Relaxed structures: ThOs2B2

In ThOs2B2, one Th atom in 6 was replaced by Zr, Ba or La. All runs used one cell of 30 atoms, in which the atoms and the lattice relaxed.

Zr substituting for Th in ThOs2B2 (Fddd), 1 in 6, relaxed in r2SCAN:
{"group": "F222", "cell": {"a": 9.01, "b": 10.035, "c": 19.851}, "sites": [["B", "8e", 0.1909, 0, 0.5], ["B", "8j", 0.0654, 0.25, 0.25], ["B", "16k", 0.0659, 0.2498, 0.5827], ["B", "16k", 0.1841, 0.0014, 0.8331], ["Os", "8f", 0, 0.1364, 0.5], ["Os", "8i", 0.25, 0.1117, 0.25], ["Os", "16k", 0.0021, 0.1379, 0.166], ["Os", "16k", 0.2451, 0.112, 0.9177], ["Th", "4d", 0.25, 0.25, 0.75], ["Th", "8g", 0, 0, 0.3337], ["Th", "8h", 0.25, 0.25, 0.0818], ["Zr", "4a", 0, 0, 0]]}

Zr substituting for Th in ThOs2B2 (Fddd), 1 in 6, relaxed in PBEsol:
{"group": "F222", "cell": {"a": 8.96, "b": 9.981, "c": 19.716}, "sites": [["B", "8e", 0.1919, 0, 0.5], ["B", "8j", 0.0644, 0.25, 0.25], ["B", "16k", 0.0649, 0.2495, 0.5828], ["B", "16k", 0.1851, 0.0016, 0.8329], ["Os", "8f", 0, 0.1358, 0.5], ["Os", "8i", 0.25, 0.1124, 0.25], ["Os", "16k", 0.0021, 0.1373, 0.166], ["Os", "16k", 0.2453, 0.1127, 0.9176], ["Th", "4d", 0.25, 0.25, 0.75], ["Th", "8g", 0, 0, 0.3337], ["Th", "8h", 0.25, 0.25, 0.0818], ["Zr", "4a", 0, 0, 0]]}

Ba substituting for Th in ThOs2B2 (Fddd), 1 in 6, relaxed in r2SCAN:
{"group": "F222", "cell": {"a": 9.127, "b": 10.19, "c": 19.759}, "sites": [["B", "8e", 0.1796, 0, 0.5], ["B", "8j", 0.0664, 0.25, 0.25], ["B", "16k", 0.0689, 0.2472, 0.5857], ["B", "16k", 0.1829, 0.0016, 0.1666], ["Ba", "4a", 0, 0, 0], ["Os", "8f", 0, 0.137, 0.5], ["Os", "8i", 0.25, 0.1138, 0.25], ["Os", "16k", 0.0013, 0.1369, 0.8327], ["Os", "16k", 0.2444, 0.1124, 0.585], ["Th", "4d", 0.25, 0.25, 0.75], ["Th", "8g", 0, 0, 0.3332], ["Th", "8h", 0.25, 0.25, 0.0825]]}

Ba substituting for Th in ThOs2B2 (Fddd), 1 in 6, relaxed in PBEsol:
{"group": "F222", "cell": {"a": 9.069, "b": 10.124, "c": 19.632}, "sites": [["B", "8e", 0.1808, 0, 0.5], ["B", "8j", 0.0656, 0.25, 0.25], ["B", "16k", 0.0678, 0.2473, 0.5856], ["B", "16k", 0.1838, 0.0015, 0.1666], ["Ba", "4a", 0, 0, 0], ["Os", "8f", 0, 0.1367, 0.5], ["Os", "8i", 0.25, 0.1142, 0.25], ["Os", "16k", 0.0013, 0.1364, 0.8326], ["Os", "16k", 0.2452, 0.113, 0.5848], ["Th", "4d", 0.25, 0.25, 0.75], ["Th", "8g", 0, 0, 0.3332], ["Th", "8h", 0.25, 0.25, 0.0829]]}

La substituting for Th in ThOs2B2 (Fddd), 1 in 6, relaxed in r2SCAN:
{"group": "F222", "cell": {"a": 9.089, "b": 10.138, "c": 19.787}, "sites": [["B", "8e", 0.183, 0, 0.5], ["B", "8j", 0.0663, 0.25, 0.25], ["B", "16k", 0.0678, 0.2496, 0.5838], ["B", "16k", 0.1832, 0.0007, 0.1666], ["La", "4a", 0, 0, 0], ["Os", "8f", 0, 0.1372, 0.5], ["Os", "8i", 0.25, 0.113, 0.25], ["Os", "16k", 0.0006, 0.1373, 0.8332], ["Os", "16k", 0.2473, 0.1126, 0.5841], ["Th", "4d", 0.25, 0.25, 0.75], ["Th", "8g", 0, 0, 0.3333], ["Th", "8h", 0.25, 0.25, 0.0827]]}

La substituting for Th in ThOs2B2 (Fddd), 1 in 6, relaxed in PBEsol:
{"group": "F222", "cell": {"a": 9.035, "b": 10.077, "c": 19.657}, "sites": [["B", "8e", 0.184, 0, 0.5], ["B", "8j", 0.0653, 0.25, 0.25], ["B", "16k", 0.0666, 0.2497, 0.5838], ["B", "16k", 0.1842, 0.0007, 0.1666], ["La", "4a", 0, 0, 0], ["Os", "8f", 0, 0.1367, 0.5], ["Os", "8i", 0.25, 0.1135, 0.25], ["Os", "16k", 0.0005, 0.1367, 0.8332], ["Os", "16k", 0.2476, 0.1132, 0.584], ["Th", "4d", 0.25, 0.25, 0.75], ["Th", "8g", 0, 0, 0.3333], ["Th", "8h", 0.25, 0.25, 0.0829]]}
